Relaxed structures: Sb2SSe2

In Sb2SSe2, a fraction x of the Sb atoms was replaced by As. Every composition used one cell of 10 atoms with 4 of these sites, and the atoms and the lattice relaxed.

Sb2SSe2 (C2/m), relaxed in optB88-vdW (VASP):
{"group": "C2/m", "cell": {"a": 6.992, "b": 4.036, "c": 9.743, "beta": 103.84}, "sites": [["S", "2a", 0, 0, 0], ["Sb", "4i", 0.1039, 0.5, 0.8125], ["Se", "4i", 0.2148, 0, 0.6446]]}

Sb2SSe2 (C2/m), relaxed in SCAN+rVV10 (VASP):
{"group": "C2/m", "cell": {"a": 6.909, "b": 3.986, "c": 9.813, "beta": 103.68}, "sites": [["S", "2a", 0, 0, 0], ["Sb", "4i", 0.104, 0.5, 0.8152], ["Se", "4i", 0.2155, 0, 0.65]]}

Sb2SSe2 (C2/m), relaxed in r2SCAN+rVV10+SOC (our DFT code):
{"group": "C2/m", "cell": {"a": 6.903, "b": 3.983, "c": 9.779, "beta": 103.64}, "sites": [["S", "2a", 0, 0, 0], ["Sb", "4i", 0.1045, 0.5, 0.815], ["Se", "4i", 0.2164, 0, 0.6502]]}

Sb2SSe2 (C2/m), relaxed in HSE06+D3(BJ) (our DFT code):
{"group": "C2/m", "cell": {"a": 6.803, "b": 3.927, "c": 9.485, "beta": 103.83}, "sites": [["S", "2a", 0, 0, 0], ["Sb", "4i", 0.1038, 0.5, 0.8118], ["Se", "4i", 0.2142, 0, 0.6427]]}

Sb2SSe2 (C2/m), relaxed in rev-vdW-DF2 (CP2K):
{"group": "C2/m", "cell": {"a": 7.034, "b": 4.06, "c": 9.68, "beta": 104.02}, "sites": [["S", "2a", 0, 0, 0], ["Sb", "4i", 0.1034, 0.5, 0.8106], ["Se", "4i", 0.2135, 0, 0.6408]]}

Sb3AsS2Se4 (Cm), relaxed in rVV10 (our DFT code):
{"group": "Cm", "cell": {"a": 18.944, "b": 4.006, "c": 6.976, "beta": 97.08}, "sites": [["As", "2a", 0.102, 0, 0.693], ["S", "2a", 0.0007, 0, 0.0033], ["S", "2a", 0.0033, 0.5, 0.4991], ["Sb", "2a", 0.0898, 0.5, 0.201], ["Sb", "2a", 0.4044, 0, 0.8026], ["Sb", "2a", 0.4082, 0.5, 0.3038], ["Se", "2a", 0.1748, 0.5, 0.8733], ["Se", "2a", 0.1766, 0, 0.4107], ["Se", "2a", 0.3199, 0, 0.106], ["Se", "2a", 0.3202, 0.5, 0.6072]]}

Sb3AsS2Se4 (Cm), relaxed in r2SCAN+rVV10+SOC (our DFT code):
{"group": "Cm", "cell": {"a": 19.158, "b": 3.91, "c": 6.876, "beta": 96.96}, "sites": [["As", "2a", 0.103, 0, 0.6925], ["S", "2a", 0.0038, 0.5, 0.4922], ["S", "2a", 0.4992, 0.5, 0.0102], ["Sb", "2a", 0.0854, 0.5, 0.2049], ["Sb", "2a", 0.4037, 0, 0.8036], ["Sb", "2a", 0.4125, 0.5, 0.3024], ["Se", "2a", 0.1715, 0.5, 0.8687], ["Se", "2a", 0.1721, 0, 0.4126], ["Se", "2a", 0.3237, 0.5, 0.6091], ["Se", "2a", 0.325, 0, 0.1038]]}

Sb3AsS2Se4 (Cm), relaxed in HSE06+D3(BJ) (our DFT code):
{"group": "Cm", "cell": {"a": 18.424, "b": 3.86, "c": 6.725, "beta": 96.94}, "sites": [["As", "2a", 0.0997, 0, 0.693], ["S", "2a", 0.0011, 0, 0.9999], ["S", "2a", 0.0042, 0.5, 0.5027], ["Sb", "2a", 0.0899, 0.5, 0.2011], ["Sb", "2a", 0.406, 0, 0.8023], ["Sb", "2a", 0.4083, 0.5, 0.3042], ["Se", "2a", 0.1739, 0.5, 0.8714], ["Se", "2a", 0.1763, 0, 0.4121], ["Se", "2a", 0.3201, 0, 0.1069], ["Se", "2a", 0.3205, 0.5, 0.6064]]}

SbAsSSe2 (C2/m), relaxed in rVV10 (our DFT code):
{"group": "C2/m", "cell": {"a": 18.798, "b": 3.945, "c": 6.875, "beta": 96.85}, "sites": [["As", "4i", 0.0983, 0, 0.6934], ["S", "2a", 0, 0, 0], ["S", "2d", 0, 0.5, 0.5], ["Sb", "4i", 0.0896, 0.5, 0.2011], ["Se", "4i", 0.1755, 0.5, 0.8746], ["Se", "4i", 0.1767, 0, 0.41]]}

SbAsSSe2 (C2/m), relaxed in optB88-vdW (VASP):
{"group": "C2/m", "cell": {"a": 18.843, "b": 3.908, "c": 6.811, "beta": 96.74}, "sites": [["As", "4i", 0.0959, 0, 0.6925], ["S", "2a", 0, 0, 0], ["S", "2d", 0, 0.5, 0.5], ["Sb", "4i", 0.0893, 0.5, 0.2001], ["Se", "4i", 0.1735, 0.5, 0.8728], ["Se", "4i", 0.1755, 0, 0.41]]}

SbAsSSe2 (C2/m), relaxed in SCAN+rVV10 (VASP):
{"group": "C2/m", "cell": {"a": 18.923, "b": 3.851, "c": 6.729, "beta": 96.46}, "sites": [["As", "4i", 0.0925, 0, 0.6912], ["S", "2a", 0, 0, 0], ["S", "2d", 0, 0.5, 0.5], ["Sb", "4i", 0.0889, 0.5, 0.199], ["Se", "4i", 0.1695, 0.5, 0.8674], ["Se", "4i", 0.1726, 0, 0.4118]]}

SbAsSSe2 (C2/m), relaxed in r2SCAN+rVV10+SOC (our DFT code):
{"group": "C2/m", "cell": {"a": 18.928, "b": 3.851, "c": 6.729, "beta": 96.61}, "sites": [["As", "4i", 0.0958, 0, 0.6923], ["S", "2a", 0, 0, 0], ["S", "2d", 0, 0.5, 0.5], ["Sb", "4i", 0.0872, 0.5, 0.2009], ["Se", "4i", 0.171, 0.5, 0.8715], ["Se", "4i", 0.1725, 0, 0.4106]]}

SbAsSSe2 (C2/m), relaxed in HSE06+D3(BJ) (our DFT code):
{"group": "C2/m", "cell": {"a": 18.347, "b": 3.792, "c": 6.646, "beta": 96.62}, "sites": [["As", "4i", 0.0965, 0, 0.6925], ["S", "2a", 0, 0, 0], ["S", "2d", 0, 0.5, 0.5], ["Sb", "4i", 0.089, 0.5, 0.2014], ["Se", "4i", 0.1742, 0.5, 0.8714], ["Se", "4i", 0.1759, 0, 0.4123]]}

SbAsSSe2 (C2/m), relaxed in rev-vdW-DF2 (CP2K):
{"group": "C2/m", "cell": {"a": 18.769, "b": 3.919, "c": 6.828, "beta": 96.77}, "sites": [["As", "4i", 0.0946, 0, 0.6925], ["S", "2a", 0, 0, 0], ["S", "2d", 0, 0.5, 0.5], ["Sb", "4i", 0.0909, 0.5, 0.1997], ["Se", "4i", 0.1738, 0.5, 0.8705], ["Se", "4i", 0.1766, 0, 0.4124]]}

SbAs3S2Se4 (Cm), relaxed in rVV10 (our DFT code):
{"group": "Cm", "cell": {"a": 18.646, "b": 3.872, "c": 6.803, "beta": 97.01}, "sites": [["As", "2a", 0.084, 0, 0.7171], ["As", "2a", 0.1029, 0.5, 0.2051], ["As", "2a", 0.4099, 0, 0.799], ["S", "2a", 0.0013, 0.5, 0.5158], ["S", "2a", 0.0019, 0, 0.9776], ["Sb", "2a", 0.4065, 0.5, 0.3019], ["Se", "2a", 0.1696, 0.5, 0.8966], ["Se", "2a", 0.1764, 0, 0.3859], ["Se", "2a", 0.3221, 0, 0.0862], ["Se", "2a", 0.3253, 0.5, 0.6149]]}

SbAs3S2Se4 (Cm), relaxed in r2SCAN+rVV10+SOC (our DFT code):
{"group": "Cm", "cell": {"a": 19.145, "b": 3.757, "c": 6.872, "beta": 98.15}, "sites": [["As", "2a", 0.0793, 0, 0.7369], ["As", "2a", 0.1053, 0.5, 0.2126], ["As", "2a", 0.4205, 0, 0.7703], ["S", "2a", 0.0046, 0, 0.9712], ["S", "2a", 0.498, 0, 0.538], ["Sb", "2a", 0.3993, 0.5, 0.2783], ["Se", "2a", 0.1636, 0.5, 0.9162], ["Se", "2a", 0.1735, 0, 0.3906], ["Se", "2a", 0.3205, 0, 0.0874], ["Se", "2a", 0.3354, 0.5, 0.5986]]}

SbAs3S2Se4 (Cm), relaxed in HSE06+D3(BJ) (our DFT code):
{"group": "Cm", "cell": {"a": 18.232, "b": 3.714, "c": 6.664, "beta": 97.27}, "sites": [["As", "2a", 0.0821, 0, 0.7254], ["As", "2a", 0.1038, 0.5, 0.2073], ["As", "2a", 0.4164, 0, 0.782], ["S", "2a", 0.0037, 0, 0.9758], ["S", "2a", 0.4996, 0, 0.5313], ["Sb", "2a", 0.4016, 0.5, 0.2869], ["Se", "2a", 0.1684, 0.5, 0.9069], ["Se", "2a", 0.1758, 0, 0.3891], ["Se", "2a", 0.3195, 0, 0.086], ["Se", "2a", 0.3292, 0.5, 0.6093]]}

As2SSe2 (C2/m), relaxed in rVV10 (our DFT code):
{"group": "C2/m", "cell": {"a": 6.601, "b": 3.808, "c": 9.478, "beta": 103.43}, "sites": [["As", "4i", 0.1053, 0.5, 0.8179], ["S", "2a", 0, 0, 0], ["Se", "4i", 0.2183, 0, 0.6556]]}

As2SSe2 (C2/m), relaxed in SCAN+rVV10 (VASP):
{"group": "C2/m", "cell": {"a": 6.437, "b": 3.711, "c": 9.499, "beta": 103.01}, "sites": [["As", "4i", 0.1078, 0.5, 0.8242], ["S", "2a", 0, 0, 0], ["Se", "4i", 0.222, 0, 0.6648]]}

As2SSe2 (C2/m), relaxed in r2SCAN+rVV10+SOC (our DFT code):
{"group": "C2/m", "cell": {"a": 6.44, "b": 3.715, "c": 9.504, "beta": 103.08}, "sites": [["As", "4i", 0.1068, 0.5, 0.8232], ["S", "2a", 0, 0, 0], ["Se", "4i", 0.2209, 0, 0.6641]]}

As2SSe2 (C2/m), relaxed in HSE06+D3(BJ) (our DFT code):
{"group": "C2/m", "cell": {"a": 6.348, "b": 3.663, "c": 9.176, "beta": 103.35}, "sites": [["As", "4i", 0.1062, 0.5, 0.8198], ["S", "2a", 0, 0, 0], ["Se", "4i", 0.2185, 0, 0.6561]]}

As2SSe2 (C2/m), relaxed in rev-vdW-DF2 (CP2K):
{"group": "C2/m", "cell": {"a": 6.533, "b": 3.768, "c": 9.479, "beta": 103.29}, "sites": [["As", "4i", 0.1063, 0.5, 0.8208], ["S", "2a", 0, 0, 0], ["Se", "4i", 0.2192, 0, 0.6583]]}
